Relaxed structures: Ta2W6NbMo

In Ta2W6NbMo, every Mo atom was replaced by Cr or Co. Each began in the structure of Ta2W6NbMo, and the atoms and the lattice relaxed within its symmetry.

Ta2W6NbMo (Amm2), relaxed in r2SCAN+rVV10:
{"group": "Amm2", "cell": {"a": 3.187, "b": 4.518, "c": 22.587}, "sites": [["Mo", "2a", 0, 0, 0.5991], ["Nb", "2b", 0.5, 0, 0.0993], ["Ta", "2a", 0, 0, 0.8004], ["Ta", "2b", 0.5, 0, 0.3003], ["W", "2a", 0, 0, 0.1996], ["W", "2a", 0, 0, 0.402], ["W", "2a", 0, 0, 0.9988], ["W", "2b", 0.5, 0, 0.5001], ["W", "2b", 0.5, 0, 0.6982], ["W", "2b", 0.5, 0, 0.9022]]}

Ta2W6NbCr (Amm2), relaxed in PBEsol:
{"group": "Amm2", "cell": {"a": 3.157, "b": 4.478, "c": 22.304}, "sites": [["Cr", "2a", 0, 0, 0.5991], ["Nb", "2b", 0.5, 0, 0.0994], ["Ta", "2a", 0, 0, 0.7995], ["Ta", "2b", 0.5, 0, 0.2996], ["W", "2a", 0, 0, 0.0008], ["W", "2a", 0, 0, 0.1977], ["W", "2a", 0, 0, 0.4029], ["W", "2b", 0.5, 0, 0.5033], ["W", "2b", 0.5, 0, 0.6951], ["W", "2b", 0.5, 0, 0.9028]]}

Ta2W6NbCr (Amm2), relaxed in r2SCAN+rVV10:
{"group": "Amm2", "cell": {"a": 3.165, "b": 4.495, "c": 22.364}, "sites": [["Cr", "2a", 0, 0, 0.599], ["Nb", "2b", 0.5, 0, 0.0994], ["Ta", "2a", 0, 0, 0.7995], ["Ta", "2b", 0.5, 0, 0.2996], ["W", "2a", 0, 0, 0.0005], ["W", "2a", 0, 0, 0.1979], ["W", "2a", 0, 0, 0.4029], ["W", "2b", 0.5, 0, 0.5032], ["W", "2b", 0.5, 0, 0.695], ["W", "2b", 0.5, 0, 0.9029]]}

Ta2W6NbCo (Amm2), spin-polarized, relaxed in PBEsol:
{"group": "Amm2", "cell": {"a": 3.175, "b": 4.456, "c": 22.245}, "sites": [["Co", "2a", 0, 0, 0.5992], ["Nb", "2b", 0.5, 0, 0.0996], ["Ta", "2a", 0, 0, 0.7995], ["Ta", "2b", 0.5, 0, 0.2993], ["W", "2a", 0, 0, 0.0017], ["W", "2a", 0, 0, 0.1966], ["W", "2a", 0, 0, 0.403], ["W", "2b", 0.5, 0, 0.5028], ["W", "2b", 0.5, 0, 0.6956], ["W", "2b", 0.5, 0, 0.9029]]}

Ta2W6NbCo (Amm2), spin-polarized, relaxed in r2SCAN+rVV10:
{"group": "Amm2", "cell": {"a": 3.183, "b": 4.47, "c": 22.374}, "sites": [["Co", "2a", 0, 0, 0.5991], ["Nb", "2b", 0.5, 0, 0.0996], ["Ta", "2a", 0, 0, 0.7997], ["Ta", "2b", 0.5, 0, 0.2995], ["W", "2a", 0, 0, 0.0012], ["W", "2a", 0, 0, 0.197], ["W", "2a", 0, 0, 0.4029], ["W", "2b", 0.5, 0, 0.5026], ["W", "2b", 0.5, 0, 0.6956], ["W", "2b", 0.5, 0, 0.9029]]}
